Relaxed structures: InSb2Te4

In InSb2Te4, a fraction x of the Te atoms was replaced by Se. Every composition used one cell of 14 atoms with 8 of these sites, and the atoms and the lattice relaxed.

InSb2Te4 (C2/m), relaxed in rev-vdW-DF2 (VASP):
{"group": "C2/m", "cell": {"a": 7.577, "b": 4.347, "c": 13.726, "beta": 100.12}, "sites": [["In", "2a", 0, 0, 0], ["Sb", "4i", 0.0727, 0.5, 0.719], ["Te", "4i", 0.1347, 0, 0.4075], ["Te", "4i", 0.2119, 0.5, 0.1357]]}

InSb2Se4 (C2/m), relaxed in rev-vdW-DF2 (VASP):
{"group": "C2/m", "cell": {"a": 7.109, "b": 4.113, "c": 12.88, "beta": 100.95}, "sites": [["In", "2a", 0, 0, 0], ["Sb", "4i", 0.0711, 0.5, 0.7172], ["Se", "4i", 0.1372, 0, 0.4046], ["Se", "4i", 0.2114, 0.5, 0.1349]]}
